Relaxed structures: SiO2

Films of SiO2 with (100) faces were cut to different thicknesses. Each has the bulk's composition, and bare surfaces. The in-plane lattice was held at the bulk's, and all atoms relaxed.

The (100) surface of SiO2 (P42/mnm), 4.2 Å film, relaxed in PBEsol (Quantum ESPRESSO):
6
Lattice="4.1966 0 0 0 2.6793 0 0 0 16.7254" pbc="T T F"
O 3.493 1.34 6.437
Si 3.999 0 7.335
O 0.901 1.34 8.004
O 2.999 0 8.721
Si 1.901 1.34 9.391
O 1.395 0 10.289

The (100) surface of SiO2 (P42/mnm), 6.3 Å film, relaxed in PBEsol (Quantum ESPRESSO):
9
Lattice="4.1966 0 0 0 2.6793 0 0 0 18.8224" pbc="T T F"
O 3.614 1.34 6.422
Si 4.105 0 7.331
O 0.947 1.34 8.06
O 2.968 0 8.639
Si 2.098 1.34 9.411
O 1.228 0 10.184
O 3.249 1.34 10.762
Si 0.091 0 11.491
O 0.582 1.34 12.4

The (100) surface of SiO2 (P42/mnm), 8.4 Å film, relaxed in PBEsol (Quantum ESPRESSO):
12
Lattice="4.1966 0 0 0 2.6793 0 0 0 20.9194" pbc="T T F"
O 3.567 1.34 6.414
Si 4.053 0 7.326
O 0.889 1.34 8.063
O 2.913 0 8.628
Si 2.042 1.34 9.405
O 1.224 0 10.208
O 3.323 1.34 10.711
Si 4.14 0 11.514
O 0.815 1.34 12.291
O 2.987 0 12.856
Si 1.954 1.34 13.593
O 1.469 0 14.505

The (100) surface of SiO2 (P42/mnm), 10.5 Å film, relaxed in PBEsol (Quantum ESPRESSO):
15
Lattice="4.1966 0 0 0 2.6793 0 0 0 23.0164" pbc="T T F"
O 3.62 1.34 6.412
Si 4.103 0 7.324
O 0.937 1.34 8.064
O 2.961 0 8.624
Si 2.094 1.34 9.404
O 1.278 0 10.21
O 3.374 1.34 10.703
Si 0 0 11.508
O 0.822 1.34 12.313
O 2.918 0 12.806
Si 2.103 1.34 13.613
O 1.235 0 14.393
O 3.259 1.34 14.952
Si 0.093 0 15.692
O 0.577 1.34 16.605
